Relaxed structures: RhPt3

In RhPt3, a fraction x of the Pt atoms was replaced by Ir. Every composition used one cell of 8 atoms with 6 of these sites, and the atoms and the lattice relaxed.

RhPt3 (Fmmm), relaxed in r2SCAN (our DFT code):
{"group": "Fmmm", "cell": {"a": 5.52, "b": 5.527, "c": 7.812}, "sites": [["Pt", "4b", 0, 0, 0.5], ["Pt", "8f", 0.25, 0.25, 0.25], ["Rh", "4a", 0, 0, 0]]}

RhPt3 (Fmmm), relaxed in PBEsol (our DFT code):
{"group": "Fmmm", "cell": {"a": 5.49, "b": 5.493, "c": 7.771}, "sites": [["Pt", "4b", 0, 0, 0.5], ["Pt", "8f", 0.25, 0.25, 0.25], ["Rh", "4a", 0, 0, 0]]}

RhPt3 (Fmmm), relaxed in SCAN+rVV10 (VASP):
{"group": "Fmmm", "cell": {"a": 5.459, "b": 5.462, "c": 7.723}, "sites": [["Pt", "4b", 0, 0, 0.5], ["Pt", "8f", 0.25, 0.25, 0.25], ["Rh", "4a", 0, 0, 0]]}

RhPt3 (Fmmm), relaxed in r2SCAN+SOC (our DFT code):
{"group": "Fmmm", "cell": {"a": 5.522, "b": 5.532, "c": 7.806}, "sites": [["Pt", "4b", 0, 0, 0.5], ["Pt", "8f", 0.25, 0.25, 0.25], ["Rh", "4a", 0, 0, 0]]}

RhIrPt2 (F222), relaxed in r2SCAN (our DFT code):
{"group": "F222", "cell": {"a": 5.478, "b": 5.483, "c": 7.774}, "sites": [["Ir", "4d", 0.25, 0.25, 0.75], ["Pt", "4b", 0, 0, 0.5], ["Pt", "4c", 0.25, 0.25, 0.25], ["Rh", "4a", 0, 0, 0]]}

RhIrPt2 (F222), relaxed in PBEsol (our DFT code):
{"group": "F222", "cell": {"a": 5.452, "b": 5.456, "c": 7.733}, "sites": [["Ir", "4d", 0.25, 0.25, 0.75], ["Pt", "4b", 0, 0, 0.5], ["Pt", "4c", 0.25, 0.25, 0.25], ["Rh", "4a", 0, 0, 0]]}

RhIrPt2 (F222), relaxed in SCAN+rVV10 (VASP):
{"group": "F222", "cell": {"a": 5.413, "b": 5.417, "c": 7.679}, "sites": [["Ir", "4d", 0.25, 0.25, 0.75], ["Pt", "4b", 0, 0, 0.5], ["Pt", "4c", 0.25, 0.25, 0.25], ["Rh", "4a", 0, 0, 0]]}

Rh2Ir3Pt3 (C222), relaxed in PBEsol (our DFT code):
{"group": "C222", "cell": {"a": 5.437, "b": 7.703, "c": 5.443}, "sites": [["Ir", "2b", 0, 0.5, 0], ["Ir", "4k", 0.25, 0.25, 0.2447], ["Pt", "2d", 0, 0, 0.5], ["Pt", "4k", 0.25, 0.25, 0.7506], ["Rh", "2a", 0, 0, 0], ["Rh", "2c", 0, 0.5, 0.5]]}

Rh2Ir3Pt3 (C222), relaxed in SCAN+rVV10 (VASP):
{"group": "C222", "cell": {"a": 5.394, "b": 7.643, "c": 5.403}, "sites": [["Ir", "2b", 0, 0.5, 0], ["Ir", "4k", 0.25, 0.25, 0.2441], ["Pt", "2d", 0, 0, 0.5], ["Pt", "4k", 0.25, 0.25, 0.7509], ["Rh", "2a", 0, 0, 0], ["Rh", "2c", 0, 0.5, 0.5]]}

Rh2Ir3Pt3 (C222), relaxed in r2SCAN+SOC (our DFT code):
{"group": "C222", "cell": {"a": 5.466, "b": 7.747, "c": 5.468}, "sites": [["Ir", "2b", 0, 0.5, 0], ["Ir", "4k", 0.25, 0.25, 0.2445], ["Pt", "2d", 0, 0, 0.5], ["Pt", "4k", 0.25, 0.25, 0.7504], ["Rh", "2a", 0, 0, 0], ["Rh", "2c", 0, 0.5, 0.5]]}

Rh2Ir3Pt3 (C222), relaxed in HSE06 (our DFT code):
{"group": "C222", "cell": {"a": 5.433, "b": 7.715, "c": 5.435}, "sites": [["Ir", "2b", 0, 0.5, 0], ["Ir", "4k", 0.25, 0.25, 0.2441], ["Pt", "2d", 0, 0, 0.5], ["Pt", "4k", 0.25, 0.25, 0.7508], ["Rh", "2a", 0, 0, 0], ["Rh", "2c", 0, 0.5, 0.5]]}

Rh2Ir5Pt (C222), relaxed in PBEsol (our DFT code):
{"group": "C222", "cell": {"a": 5.409, "b": 7.655, "c": 5.412}, "sites": [["Ir", "2a", 0, 0, 0], ["Ir", "2b", 0, 0.5, 0], ["Ir", "2c", 0, 0.5, 0.5], ["Ir", "4k", 0.25, 0.25, 0.2454], ["Pt", "2d", 0, 0, 0.5], ["Rh", "4k", 0.25, 0.25, 0.7518]]}

Rh2Ir5Pt (C222), relaxed in SCAN+rVV10 (VASP):
{"group": "C222", "cell": {"a": 5.36, "b": 7.581, "c": 5.368}, "sites": [["Ir", "2a", 0, 0, 0], ["Ir", "2b", 0, 0.5, 0], ["Ir", "2c", 0, 0.5, 0.5], ["Ir", "4k", 0.25, 0.25, 0.2443], ["Pt", "2d", 0, 0, 0.5], ["Rh", "4k", 0.25, 0.25, 0.7511]]}

Rh2Ir5Pt (C222), relaxed in HSE06 (our DFT code):
{"group": "C222", "cell": {"a": 5.404, "b": 7.645, "c": 5.407}, "sites": [["Ir", "2a", 0, 0, 0], ["Ir", "2b", 0, 0.5, 0], ["Ir", "2c", 0, 0.5, 0.5], ["Ir", "4k", 0.25, 0.25, 0.2443], ["Pt", "2d", 0, 0, 0.5], ["Rh", "4k", 0.25, 0.25, 0.7518]]}

RhIr3 (Fmmm), relaxed in r2SCAN (our DFT code):
{"group": "Fmmm", "cell": {"a": 5.414, "b": 5.42, "c": 7.667}, "sites": [["Ir", "4b", 0, 0, 0.5], ["Ir", "8f", 0.25, 0.25, 0.25], ["Rh", "4a", 0, 0, 0]]}

RhIr3 (Fmmm), relaxed in PBEsol (our DFT code):
{"group": "Fmmm", "cell": {"a": 5.392, "b": 5.399, "c": 7.637}, "sites": [["Ir", "4b", 0, 0, 0.5], ["Ir", "8f", 0.25, 0.25, 0.25], ["Rh", "4a", 0, 0, 0]]}

RhIr3 (Fmmm), relaxed in SCAN+rVV10 (VASP):
{"group": "Fmmm", "cell": {"a": 5.34, "b": 5.353, "c": 7.558}, "sites": [["Ir", "4b", 0, 0, 0.5], ["Ir", "8f", 0.25, 0.25, 0.25], ["Rh", "4a", 0, 0, 0]]}

RhIr3 (Fmmm), relaxed in r2SCAN+SOC (our DFT code):
{"group": "Fmmm", "cell": {"a": 5.416, "b": 5.424, "c": 7.673}, "sites": [["Ir", "4b", 0, 0, 0.5], ["Ir", "8f", 0.25, 0.25, 0.25], ["Rh", "4a", 0, 0, 0]]}

RhIr3 (started in Fmmm), relaxed in HSE06 (our DFT code):
{"group": "I4/mmm", "cell": {"a": 3.811, "c": 7.621}, "sites": [["Ir", "2b", 0, 0, 0.5], ["Ir", "4d", 0, 0.5, 0.25], ["Rh", "2a", 0, 0, 0]]}
